Magnetic moments of NbCoAl (Amm2)

The starting structure is Materials Project mp-1220492.

Method
VASP relaxed the atoms and the lattice in PBE, with PBE PAW potentials (Al, Co, Nb_pv), a 520 eV cutoff, Gaussian smearing of 0.1 eV and 3×6×6 k-points along the computed cell's own vectors. The spins are collinear and spin–orbit coupling is left out, so no moment has an orbital part. An atom's moment is the part within a sphere round it, so the atoms' moments needn't add up to the cell's.

Computing times, on virtual CPUs of a shared Intel Xeon server
Method | k-points | Work | Runs | Total CPU time
PBE (VASP) | 3×6×6 | 1 cell of 12 atoms, relaxed | 6 | 4.6 h
A total includes any relaxation, mostly from another method's geometry, and further runs for band edges, spin states, other properties or references, whose cells and meshes can differ.

The PBE formation energy is against the pure elements, each relaxed by the same method, and has no fitted corrections. In a test on known compounds, such values lay typically 0.05 eV per atom from measured enthalpies, and over 0.18 in one case of ten. It doesn't show whether the crystal is stable against other compounds.

Structure
The crystal is orthorhombic, Amm2 (No. 38), with a = 7.968 Å, b = 5.033 Å, c = 8.473 Å. These and the sites are of the conventional cell, and the computed one has 12 atoms.

Element | Site | Position | Spin moment in PBE (μB)
Al | 4c | 0.2617, 0, 0.0085 | 0.00
Al | 4d | 0, 0.2431, 0.4077 | 0.00
Co | 2a | 0, 0, 0.1623 | 0.00
Co | 4e | 1/2, 0.2604, 0.0850 | 0.00
Co | 2b | 1/2, 0, 0.8288 | 0.00
Nb | 4c | 0.2059, 0, 2/3 | 0.00
Nb | 4c | 0.3252, 0, 0.3365 | 0.00

Results
Net spin moment of the 12-atom cell: PBE gives 0.02 μB
Formation energy: PBE gives −0.377 eV/atom
Volume: PBE gives 14.16 Å³ per atom

In PBE the state given has no atom with a moment of 0.1 μB or more, and no gap or one of under 0.1 eV. Its spins started with sizes of 2.5 μB on Co. The crystal was first relaxed from a start with parallel spins, and two other patterns of signs were then tried at that geometry. Both ended with much the same moments as the first. An order that wasn't tried may lie lower. The relaxation kept the symmetry of the atoms and their starting spins. Any distortions of under 0.02 Å were then averaged out.